Relaxed structures: CdGa2Se4

One point defect at a time was put into CdGa2Se4: Ga vacancy (site 1 of 2); Cd-on-Ga antisite (site 2 of 2); Se vacancy. The perfect cell has 35 atoms. Its lattice was held, and the atoms relaxed.

A neutral Ga vacancy (site 1 of 2) in CdGa2Se4 (I-4), 35-atom cell, spin-polarized, relaxed in r2SCAN:
{"group": "I-4", "cell": {"a": 13.0, "c": 10.814}, "sites": [["Cd", "2b", 0, 0, 0.5], ["Cd", "8g", 0.1011, 0.7028, 0.0145], ["Ga", "2a", 0, 0, 0], ["Ga", "8g", 0.0968, 0.6912, 0.4887], ["Ga", "8g", 0.1059, 0.1895, 0.2546], ["Se", "8g", 0.0282, 0.3992, 0.6137], ["Se", "8g", 0.0372, 0.855, 0.865], ["Se", "8g", 0.054, 0.8405, 0.3642], ["Se", "8g", 0.0612, 0.3464, 0.154], ["Se", "8g", 0.2314, 0.7376, 0.635]]}

A neutral Ga vacancy (site 1 of 2) in CdGa2Se4 (I-4), 35-atom cell, spin-polarized, relaxed in PBE:
{"group": "I-4", "cell": {"a": 13.119, "c": 10.981}, "sites": [["Cd", "2b", 0, 0, 0.5], ["Cd", "8g", 0.1006, 0.7024, 0.0135], ["Ga", "2a", 0, 0, 0], ["Ga", "8g", 0.0973, 0.6917, 0.4883], ["Ga", "8g", 0.1056, 0.1898, 0.2546], ["Se", "8g", 0.0274, 0.4002, 0.6139], ["Se", "8g", 0.0371, 0.8546, 0.8648], ["Se", "8g", 0.0548, 0.8414, 0.3634], ["Se", "8g", 0.0605, 0.3474, 0.1542], ["Se", "8g", 0.2325, 0.7378, 0.6345]]}

A neutral Cd-on-Ga antisite (site 2 of 2) in CdGa2Se4 (I-4), 35-atom cell, relaxed in r2SCAN:
{"group": "I-4", "cell": {"a": 13.0, "c": 10.814}, "sites": [["Cd", "2a", 0, 0, 0], ["Cd", "2b", 0, 0, 0.5], ["Cd", "8g", 0.0968, 0.7001, 0.496], ["Ga", "2c", 0, 0.5, 0.25], ["Ga", "8g", 0.1023, 0.6997, 0.9982], ["Ga", "8g", 0.1051, 0.2011, 0.7538], ["Se", "8g", 0.038, 0.3446, 0.1356], ["Se", "8g", 0.0445, 0.8497, 0.3476], ["Se", "8g", 0.0535, 0.8395, 0.8629], ["Se", "8g", 0.0597, 0.3555, 0.6394], ["Se", "8g", 0.2402, 0.2547, 0.3674]]}

A neutral Cd-on-Ga antisite (site 2 of 2) in CdGa2Se4 (I-4), 35-atom cell, relaxed in PBE:
{"group": "I-4", "cell": {"a": 13.119, "c": 10.981}, "sites": [["Cd", "2a", 0, 0, 0], ["Cd", "2b", 0, 0, 0.5], ["Cd", "8g", 0.0971, 0.7, 0.4955], ["Ga", "2c", 0, 0.5, 0.25], ["Ga", "8g", 0.1024, 0.6998, 0.9982], ["Ga", "8g", 0.1048, 0.2009, 0.7535], ["Se", "8g", 0.0383, 0.3438, 0.1364], ["Se", "8g", 0.0439, 0.8493, 0.3479], ["Se", "8g", 0.0543, 0.8402, 0.8624], ["Se", "8g", 0.0591, 0.3559, 0.6392], ["Se", "8g", 0.2402, 0.2541, 0.3672]]}

A neutral Se vacancy in CdGa2Se4 (I-4), 35-atom cell, relaxed in r2SCAN:
34
Lattice="8.7209 -2.907 -5.4068 -2.907 -8.7209 -5.4068 2.907 8.7209 -5.4068" pbc="T T T"
Ga 5.802 -2.964 -13.514
Se 7.496 -1.591 -12.394
Se 9.999 1.509 -12.395
Se 4.271 -4.355 -12.244
Ga 8.689 2.925 -10.909
Ga 2.864 -2.99 -10.822
Cd 5.709 -5.909 -10.575
Cd 6.11 -0.373 -10.588
Se 1.872 1.591 -9.703
Se 7.309 1.594 -9.38
Se 10.074 4.239 -9.404
Se 1.375 -4.151 -9.315
Se 7.38 -4.226 -9.333
Se 4.271 -1.66 -9.328
Se 3.951 -7.267 -9.076
Ga 2.977 0.073 -8.196
Ga 8.709 0.063 -8.062
Ga 2.412 -5.751 -7.733
Se 4.367 -4.451 -6.921
Se 1.413 -1.321 -6.945
Se 4.494 1.411 -6.867
Se 4.473 7.118 -6.912
Se -1.386 -4.379 -6.838
Se 7.121 -1.287 -6.805
Ga 0.436 -5.786 -5.879
Cd -2.86 -8.7 -5.434
Cd 2.973 -2.817 -5.372
Ga 0.073 -0.033 -5.42
Cd 2.857 2.944 -5.434
Ga 5.76 0.06 -5.29
Se 1.43 -4.473 -4.022
Se 1.36 1.369 -3.884
Se 4.415 -1.294 -3.792
Ga 0.015 -2.965 -2.772

A neutral Se vacancy in CdGa2Se4 (I-4), 35-atom cell, relaxed in PBE:
34
Lattice="8.8007 -2.9336 -5.4904 -2.9336 -8.8007 -5.4904 2.9336 8.8007 -5.4904" pbc="T T T"
Ga 5.849 -2.985 -13.726
Se 7.552 -1.591 -12.573
Se 10.093 1.517 -12.581
Se 4.295 -4.398 -12.445
Ga 8.771 2.951 -11.069
Ga 2.884 -3.009 -10.994
Cd 5.76 -5.952 -10.763
Cd 6.176 -0.406 -10.709
Se 1.879 1.613 -9.845
Se 7.437 -4.268 -9.478
Se 1.373 -4.179 -9.461
Se 7.368 1.606 -9.514
Se 10.179 4.277 -9.537
Se 4.309 -1.696 -9.446
Se 4.013 -7.337 -9.224
Ga 3 0.076 -8.318
Ga 8.791 0.054 -8.187
Ga 2.445 -5.797 -7.87
Se 1.42 -1.345 -7.055
Se 4.418 -4.483 -7.027
Se -1.399 -4.409 -6.957
Se 4.54 1.436 -6.977
Se 4.522 7.206 -7.029
Se 7.184 -1.315 -6.918
Ga 0.439 -5.833 -5.971
Cd -2.885 -8.778 -5.516
Cd 2.997 -2.849 -5.459
Ga 0.069 -0.037 -5.506
Cd 2.884 2.967 -5.515
Ga 5.819 0.063 -5.378
Se 1.454 -4.518 -4.077
Se 4.444 -1.302 -3.863
Se 1.38 1.373 -3.949
Ga 0.017 -2.99 -2.813
